Trigonal Tl2Bi2Se5 from first principles

This crystal was built from In2Bi2Se5 (P-3m1) by replacing In by Tl.

How was it computed?
VASP relaxed the cell in r2SCAN+rVV10, with PBE PAW potentials (Se, Tl_d, Bi_d), a 450 eV cutoff, Gaussian smearing of 0.1 eV. That geometry also served for the hybrid HSE06 (VASP). A copy was also relaxed with rev-vdW-DF2 (VASP).

Computing times, on virtual CPUs of a shared Intel Xeon server
Method | k-points | One run
r2SCAN+rVV10 (VASP) | 9×9×2 | 2.7 min on 8 CPUs
rev-vdW-DF2 (VASP) | 9×9×2 | 2.2 min on 4 CPUs
r2SCAN (VASP) | 9×9×2 | 9.8 min on 1 CPU
TASK (VASP) | 9×9×2 | 4.2 min on 1 CPU
HSE06 (VASP) | 8×8×2 | 9.1 min on 16 CPUs
One run is the wall time to compute the 9-atom cell from scratch, at fixed geometry with those k-points, plus any analysis of its bands, orbitals and charges, which differs between methods. HSE06 (VASP) takes its exact exchange from every second k-point along each axis.

HSE06 tends to make a metal's bands too wide and its moments too large, so a GGA is often nearer to measurement. The density of states is a broadened average over interpolated bands, and can be 20% or more from the value at the Fermi level itself.

Where are the atoms?
The crystal is trigonal (P-3m1). Its primitive cell in JSON:
{"lattice_angstrom": [[4.2127, 0.0, 0.0], [-2.1064, 3.6483, 0.0], [0.0, 0.0, 16.4162]], "species": ["Se", "Se", "Se", "Se", "Se", "Tl", "Tl", "Bi", "Bi"], "fractional": [[0.0, 0.0, 0.0], [0.3333, 0.6667, 0.419], [0.6667, 0.3333, 0.581], [0.3333, 0.6667, 0.7878], [0.6667, 0.3333, 0.2122], [0.3333, 0.6667, 0.1036], [0.6667, 0.3333, 0.8964], [0.0, 0.0, 0.3266], [0.0, 0.0, 0.6734]]}

What does the calculation predict?
Property | r2SCAN+rVV10 | HSE06 | rev-vdW-DF2
Formation energy (eV/atom) | −0.377 | n/a | −0.320
Volume per atom (Å³) | 28.03 | n/a | 28.18
Density of states at E_F (states/eV per atom) | 0.28 | 0.20 | 0.36

It has no band gap in r2SCAN+rVV10, and the states at the Fermi level are mainly Se p. It has none in HSE06 either.